Tetragonal CuIn2Sn2 from first principles

The starting structure is that of In (I4/mmm), with 2/5 of the In replaced by Sn and 1/5 of the In replaced by Cu in one ordered arrangement.

The geometry is from PBEsol (VASP, 500 eV cutoff) under symmetry constraints. Values from the machine-learned potential PET-OMAD-S follow a separate relaxation.

Computing times, on virtual CPUs of a shared server
Method | k-points | One run
PBEsol (VASP) | 11×11×11 | 5.4 min on 1 CPU
rSCAN (VASP) | 11×11×11 | 4.4 min on 8 CPUs
PET-OMAD-S | n/a | under 1 s on 1 CPU
One run is the wall time to compute the 5-atom cell from scratch, at fixed geometry with those k-points, plus any analysis of its bands, orbitals and charges, which differs between methods.

A machine-learned potential finds that this structure, once disturbed, distorts and gains at least 32 meV per atom. The density of states is a broadened average over interpolated bands, and can be 20% or more from the value at the Fermi level itself.

data_CuIn2Sn2
_symmetry_space_group_name_H-M 'I4/mmm'
_symmetry_Int_Tables_number 139
_cell_length_a 3.149
_cell_length_b 3.149
_cell_length_c 23.002
_cell_angle_alpha 90
_cell_angle_beta 90
_cell_angle_gamma 90
loop_
_atom_site_label
_atom_site_fract_x
_atom_site_fract_y
_atom_site_fract_z
Cu1 0 0 0.5
In1 0 0 0.3053
Sn1 0 0 0.0775

Property | PBEsol | PET-OMAD-S
Formation energy (eV/atom) | 0.043 | 0.046
Volume per atom (Å³) | 22.81 | 22.72
Bulk modulus (GPa) | n/a | 52
Density of states at E_F (states/eV per atom) | 0.42 | n/a
Highest phonon at Γ (cm⁻¹) | n/a | 121

It has no band gap in PBEsol. Local-orbital optB88-vdW in the program SIESTA disagrees on the volume per atom, giving 25.07 Å³.

At 0 K, local-orbital optB88-vdW in the program SIESTA finds no imaginary vibration at the zone centre, though PET-OMAD-S finds it unstable, with imaginary vibration in a supercell of 80 atoms (down to 43i cm⁻¹). In PBEsol it is unstable against its elements.